SbTaS4 (Cmmm)

SbTaS4 was modelled from SbTaSe4 (Cmmm; itself made from VO2 by substitution) by replacing Se by S.

PBE: plane-wave DFT (VASP), gave the structure
PET-OMAD-S: machine-learned potential, relaxed for itself

Computing times, on virtual CPUs of a shared server
Method | k-points | One run
PBE (VASP) | 6×6×10 | 92 s on 1 CPU
PET-OMAD-S | n/a | under 1 s on 1 CPU
One run is the wall time to compute the 6-atom cell from scratch, at fixed geometry with those k-points, plus any analysis of its bands, orbitals and charges, which differs between methods.

A machine-learned potential finds that this structure, once disturbed, distorts and gains at least 83 meV per atom. The density of states is a broadened average over interpolated bands, and can be 20% or more from the value at the Fermi level itself. The orbitals' densities at the program's own Fermi level add up to more than the PBE density of states. Two such values in three are over 10% too low, and some by half. The formation energy's elemental references include the S8 molecule.

Property | PBE | PET-OMAD-S
Formation energy (eV/atom) | −0.458 | −0.515
Volume per atom (Å³) | 23.64 | 22.77
Density of states at E_F (states/eV per atom) | 0.19 | n/a

It has no band gap in PBE, and the states at the Fermi level are mainly S p and Ta d.

At 0 K, PET-OMAD-S finds it unstable, with imaginary vibration at the zone centre (down to 103i cm⁻¹).

The crystal is orthorhombic (Cmmm). Its primitive cell in JSON:
{"lattice_angstrom": [[4.3462, -4.4258, 0.0], [4.3462, 4.4258, 0.0], [0.0, 0.0, 3.6865]], "species": ["S", "S", "S", "S", "Sb", "Ta"], "fractional": [[0.6851, 0.3149, 0.0], [0.3149, 0.6851, 0.0], [0.7809, 0.7809, 0.5], [0.2191, 0.2191, 0.5], [0.0, 0.0, 0.0], [0.5, 0.5, 0.5]]}